Relaxed structures: TiSnS2Se2

One point defect at a time was put into TiSnS2Se2: Se vacancy (next to 3 Ti); S-on-Sn antisite; Cu interstitial. The perfect cell has 24 atoms. Its lattice was held, and the atoms relaxed.

TiSnS2Se2 (P3m1), relaxed in r2SCAN+D3(BJ) (VASP):
{"group": "P3m1", "cell": {"a": 3.622, "c": 12.048}, "sites": [["S", "1a", 0, 0, 0.0094], ["S", "1c", "2/3", "1/3", 0.2558], ["Se", "1a", 0, 0, 0.4877], ["Se", "1b", "1/3", "2/3", 0.7508], ["Sn", "1c", "2/3", "1/3", 0.8863], ["Ti", "1b", "1/3", "2/3", 0.3601]]}

TiSnS2Se2 (P3m1), relaxed in rev-vdW-DF2 (VASP):
{"group": "P3m1", "cell": {"a": 3.632, "c": 11.99}, "sites": [["S", "1a", 0, 0, 0.7451], ["S", "1b", "1/3", "2/3", 0.9875], ["Se", "1b", "1/3", "2/3", 0.5105], ["Se", "1c", "2/3", "1/3", 0.2524], ["Sn", "1a", 0, 0, 0.1136], ["Ti", "1c", "2/3", "1/3", 0.6409]]}

A neutral Se vacancy (next to 3 Ti) in TiSnS2Se2 (P3m1), 24-atom cell, spin-polarized, relaxed in r2SCAN+D3(BJ) (VASP):
{"group": "P3m1", "cell": {"a": 7.244, "c": 12.048}, "sites": [["S", "1a", 0, 0, 0.9916], ["S", "1b", "1/3", "2/3", 0.7684], ["S", "3d", 0.3206, 0.1603, 0.7295], ["S", "3d", 0.5005, 0.0011, 0.9922], ["Se", "1c", "2/3", "1/3", 0.2508], ["Se", "3d", 0.0047, 0.5023, 0.5099], ["Se", "3d", 0.1664, 0.3329, 0.2506], ["Sn", "1b", "1/3", "2/3", 0.1148], ["Sn", "3d", 0.333, 0.1665, 0.1151], ["Ti", "1c", "2/3", "1/3", 0.6334], ["Ti", "3d", 0.1878, 0.3756, 0.6462]]}

A neutral Se vacancy (next to 3 Ti) in TiSnS2Se2 (P3m1), 24-atom cell, spin-polarized, relaxed in rev-vdW-DF2 (VASP):
{"group": "P3m1", "cell": {"a": 7.263, "c": 11.99}, "sites": [["S", "1b", "1/3", "2/3", 0.9881], ["S", "1c", "2/3", "1/3", 0.7669], ["S", "3d", 0.1732, 0.3463, 0.731], ["S", "3d", 0.3321, 0.166, 0.9889], ["Se", "1a", 0, 0, 0.2537], ["Se", "3d", 0.0011, 0.5005, 0.2537], ["Se", "3d", 0.3385, 0.1693, 0.509], ["Sn", "1c", "2/3", "1/3", 0.1147], ["Sn", "3d", 0.1669, 0.3338, 0.1147], ["Ti", "1a", 0, 0, 0.6348], ["Ti", "3d", 0.52, 0.0399, 0.6465]]}

A neutral S-on-Sn antisite in TiSnS2Se2 (P3m1), 24-atom cell, relaxed in r2SCAN+D3(BJ) (VASP):
{"group": "P3m1", "cell": {"a": 7.244, "c": 12.048}, "sites": [["S", "1a", 0, 0, 0.1305], ["S", "1a", 0, 0, 0.7432], ["S", "1c", "2/3", "1/3", 0.9917], ["S", "3d", 0.1615, 0.3229, 0.9936], ["S", "3d", 0.5005, 0.001, 0.7442], ["Se", "1b", "1/3", "2/3", 0.2476], ["Se", "1c", "2/3", "1/3", 0.5102], ["Se", "3d", 0.1672, 0.3344, 0.5124], ["Se", "3d", 0.3213, 0.1606, 0.2474], ["Sn", "3d", 0.0059, 0.5029, 0.1082], ["Ti", "1b", "1/3", "2/3", 0.6411], ["Ti", "3d", 0.3325, 0.1663, 0.6393]]}

A neutral S-on-Sn antisite in TiSnS2Se2 (P3m1), 24-atom cell, relaxed in rev-vdW-DF2 (VASP):
{"group": "P3m1", "cell": {"a": 7.263, "c": 11.99}, "sites": [["S", "1a", 0, 0, 0.1295], ["S", "1a", 0, 0, 0.7433], ["S", "1c", "2/3", "1/3", 0.9883], ["S", "3d", 0.1603, 0.3207, 0.9912], ["S", "3d", 0.5009, 0.0018, 0.7449], ["Se", "1b", "1/3", "2/3", 0.2507], ["Se", "1c", "2/3", "1/3", 0.5073], ["Se", "3d", 0.1676, 0.3352, 0.5104], ["Se", "3d", 0.3214, 0.1607, 0.2512], ["Sn", "3d", 0.0049, 0.5024, 0.1089], ["Ti", "1b", "1/3", "2/3", 0.6431], ["Ti", "3d", 0.332, 0.166, 0.6394]]}

A neutral Cu interstitial in TiSnS2Se2 (P3m1), 24-atom cell, spin-polarized, relaxed in r2SCAN+D3(BJ) (VASP):
{"group": "P3m1", "cell": {"a": 7.244, "c": 12.048}, "sites": [["Cu", "1a", 0, 0, 0.8041], ["S", "1a", 0, 0, 0.9894], ["S", "1b", "1/3", "2/3", 0.7372], ["S", "3d", 0.3396, 0.1698, 0.7377], ["S", "3d", 0.5008, 0.0016, 0.9861], ["Se", "1a", 0, 0, 0.5041], ["Se", "1c", "2/3", "1/3", 0.249], ["Se", "3d", 0.0035, 0.5017, 0.5009], ["Se", "3d", 0.1666, 0.3331, 0.2442], ["Sn", "1b", "1/3", "2/3", 0.1081], ["Sn", "3d", 0.339, 0.1695, 0.1116], ["Ti", "1c", "2/3", "1/3", 0.6164], ["Ti", "3d", 0.1666, 0.3333, 0.6305]]}

A neutral Cu interstitial in TiSnS2Se2 (P3m1), 24-atom cell, spin-polarized, relaxed in rev-vdW-DF2 (VASP):
{"group": "P3m1", "cell": {"a": 7.263, "c": 11.99}, "sites": [["Cu", "1a", 0, 0, 0.802], ["S", "1a", 0, 0, 0.9889], ["S", "1b", "1/3", "2/3", 0.738], ["S", "3d", 0.3429, 0.1714, 0.7376], ["S", "3d", 0.501, 0.002, 0.9834], ["Se", "1a", 0, 0, 0.5022], ["Se", "1c", "2/3", "1/3", 0.2536], ["Se", "3d", 0.005, 0.5025, 0.4983], ["Se", "3d", 0.1667, 0.3333, 0.2483], ["Sn", "1b", "1/3", "2/3", 0.1083], ["Sn", "3d", 0.3396, 0.1698, 0.1126], ["Ti", "1c", "2/3", "1/3", 0.6118], ["Ti", "3d", 0.1656, 0.3312, 0.6319]]}
